Relaxed structures: Mg2Zn5O7

One point defect at a time was put into Mg2Zn5O7: Zn vacancy (site 1 of 3); Zn vacancy (site 3 of 3). The perfect cell has 28 atoms. Its lattice was held, and the atoms relaxed.

Mg2Zn5O7 (Imm2), relaxed in r2SCAN:
{"group": "Imm2", "cell": {"a": 3.224, "b": 22.512, "c": 4.554}, "sites": [["Mg", "4d", 0, 0.2139, 0.0059], ["O", "2a", 0, 0, 0.7475], ["O", "4d", 0, 0.1434, 0.7509], ["O", "4d", 0, 0.2848, 0.7515], ["O", "4d", 0, 0.4284, 0.7482], ["Zn", "2b", 0, 0.5, 0.9975], ["Zn", "4d", 0, 0.0714, 0.9971], ["Zn", "4d", 0, 0.3569, 0.999]]}

Mg2Zn5O7 (Imm2), relaxed in PBEsol:
{"group": "Imm2", "cell": {"a": 3.226, "b": 22.501, "c": 4.553}, "sites": [["Mg", "4d", 0, 0.2136, 0.0065], ["O", "2a", 0, 0, 0.7468], ["O", "4d", 0, 0.143, 0.7499], ["O", "4d", 0, 0.2849, 0.7529], ["O", "4d", 0, 0.4285, 0.7476], ["Zn", "2b", 0, 0.5, 0.9975], ["Zn", "4d", 0, 0.0713, 0.9971], ["Zn", "4d", 0, 0.357, 0.9989]]}

Mg2Zn5O7 (Imm2), relaxed in r2SCAN+D4:
{"group": "Imm2", "cell": {"a": 3.215, "b": 22.451, "c": 4.541}, "sites": [["Mg", "4d", 0, 0.2139, 0.0059], ["O", "2a", 0, 0, 0.7475], ["O", "4d", 0, 0.1434, 0.751], ["O", "4d", 0, 0.2848, 0.7513], ["O", "4d", 0, 0.4284, 0.7482], ["Zn", "2b", 0, 0.5, 0.9976], ["Zn", "4d", 0, 0.0714, 0.9971], ["Zn", "4d", 0, 0.3569, 0.999]]}

A neutral Zn vacancy (site 1 of 3) in Mg2Zn5O7 (Imm2), 28-atom cell, spin-polarized, relaxed in r2SCAN:
27
Lattice="-3.2243 0 -4.5537 -3.2243 0 4.5537 1.6121 11.2562 2.2769" pbc="T T T"
Zn -4.822 0.021 -2.259
Zn -1.628 0.026 -2.265
Zn -1.628 3.202 -2.267
Zn -1.615 9.648 -2.279
O -4.672 1.608 -1.195
O -1.775 1.609 -1.195
O -1.615 4.849 -1.153
O -1.616 8.008 -1.17
O -1.614 11.069 -1.021
Mg -3.222 4.798 -0.03
Zn -3.218 8.029 -0.008
Zn -3.222 1.608 0.071
O -3.221 6.41 1.116
O -0.004 6.441 1.098
O -3.227 9.635 1.145
O 0.001 9.644 1.142
O -3.223 3.227 1.172
O 0 3.423 1.257
Mg -4.844 6.421 2.218
Mg -1.605 6.436 2.233
Zn -1.595 3.206 2.291
Zn -1.611 9.656 2.285
O -1.609 4.856 3.406
O -1.609 8.035 3.396
O -1.612 11.243 3.462
Mg -3.226 4.824 4.492
Zn -3.231 8.049 4.532

A neutral Zn vacancy (site 1 of 3) in Mg2Zn5O7 (Imm2), 28-atom cell, spin-polarized, relaxed in PBEsol:
27
Lattice="-3.226 0 -4.5527 -3.226 0 4.5527 1.613 11.2507 2.2764" pbc="T T T"
Zn -4.825 0.03 -2.26
Zn -1.628 0.036 -2.265
Zn -1.63 3.19 -2.265
Zn -1.615 9.652 -2.271
O -4.697 1.605 -1.192
O -1.753 1.606 -1.192
O -1.611 4.842 -1.156
O -1.616 8.011 -1.16
O -1.614 11.056 -1.005
Zn -3.224 1.606 0.042
Mg -3.224 4.788 -0.036
Zn -3.221 8.03 -0.008
O -3.223 6.41 1.107
O -0.004 6.446 1.094
O -3.234 9.633 1.15
O 0.007 9.643 1.147
O -3.225 3.211 1.17
O 0 3.413 1.271
Mg -4.846 6.42 2.218
Mg -1.607 6.436 2.23
Zn -1.595 3.194 2.292
Zn -1.612 9.656 2.278
O -1.614 4.849 3.401
O -1.61 8.043 3.399
O -1.613 11.24 3.454
Mg -3.228 4.81 4.499
Zn -3.232 8.05 4.533

A neutral Zn vacancy (site 3 of 3) in Mg2Zn5O7 (Imm2), 28-atom cell, spin-polarized, relaxed in r2SCAN:
27
Lattice="-3.2243 0 -4.5537 -3.2243 0 4.5537 1.6121 11.2562 2.2769" pbc="T T T"
O -3.384 0 -3.47
Zn -1.624 9.672 -2.258
Zn -4.834 0 -2.212
O -1.616 4.873 -1.174
O -4.835 1.619 -1.096
O -1.611 8.029 -1.145
O -1.612 1.812 -1.018
Zn -3.212 1.589 0.024
Zn -0.012 1.584 0.019
Mg -3.22 4.816 -0.045
Zn -3.222 8.046 -0.001
O -3.062 0 1.084
O -3.226 3.236 1.135
O 0.001 3.227 1.132
O -3.222 6.418 1.113
O -0.004 6.383 1.102
O -3.223 9.637 1.181
O 0 9.444 1.259
Mg -1.608 6.44 2.232
Mg -4.842 6.458 2.219
Zn -4.839 3.23 2.263
Zn -1.61 3.21 2.275
Zn -1.6 9.667 2.301
O -1.61 4.838 3.39
O -1.614 8.02 3.412
Mg -3.23 4.798 4.496
Zn -3.227 8.026 4.54

A neutral Zn vacancy (site 3 of 3) in Mg2Zn5O7 (Imm2), 28-atom cell, spin-polarized, relaxed in PBEsol:
27
Lattice="-3.226 0 -4.5527 -3.226 0 4.5527 1.613 11.2507 2.2764" pbc="T T T"
O -3.365 0 -3.469
Zn -1.615 3.223 -2.28
Zn -1.625 9.678 -2.258
Zn -4.837 0 -2.241
O -1.617 4.873 -1.178
O -4.838 1.612 -1.102
O -1.606 8.037 -1.135
O -1.612 1.819 -1.002
Zn -3.213 1.58 0.023
Zn -0.012 1.573 0.018
Mg -3.223 4.807 -0.047
Zn -3.224 8.046 -0.007
Zn -0.002 8.027 -0.004
O -3.083 0 1.082
O -3.233 3.225 1.143
O 0.007 3.214 1.141
O -3.225 6.421 1.105
O -0.004 6.378 1.099
O -3.225 9.639 1.174
O 0.001 9.432 1.274
Mg -1.61 6.444 2.229
Mg -4.845 6.465 2.217
Zn -1.611 3.205 2.27
Zn -1.6 9.671 2.299
O -1.612 4.83 3.381
O -1.62 8.025 3.42
Mg -3.232 4.785 4.494

A neutral Zn vacancy (site 3 of 3) in Mg2Zn5O7 (Imm2), 28-atom cell, spin-polarized, relaxed in r2SCAN+D4:
27
Lattice="-3.2155 0 -4.541 -3.2155 0 4.541 1.6077 11.2253 2.2705" pbc="T T T"
O -3.363 0 -3.45
Zn -1.619 9.65 -2.251
Zn -4.821 0 -2.207
O -1.612 4.856 -1.173
O -4.822 1.615 -1.093
O -1.606 8.007 -1.144
O -1.608 1.79 -1.019
Zn -3.204 1.58 0.025
Zn -0.011 1.575 0.02
Mg -3.212 4.801 -0.046
Zn -3.213 8.023 -0.003
O -3.066 0 1.092
O -3.217 3.225 1.13
O 0.002 3.218 1.126
O -3.213 6.398 1.109
O -0.004 6.37 1.098
O -3.214 9.61 1.177
O -0.001 9.436 1.251
Mg -4.828 6.439 2.212
Mg -1.604 6.424 2.225
Zn -4.826 3.213 2.258
Zn -1.606 3.202 2.268
Zn -1.596 9.645 2.295
O -1.605 4.827 3.38
O -1.61 8 3.401
Mg -3.221 4.786 4.483
Zn -3.218 8.013 4.529
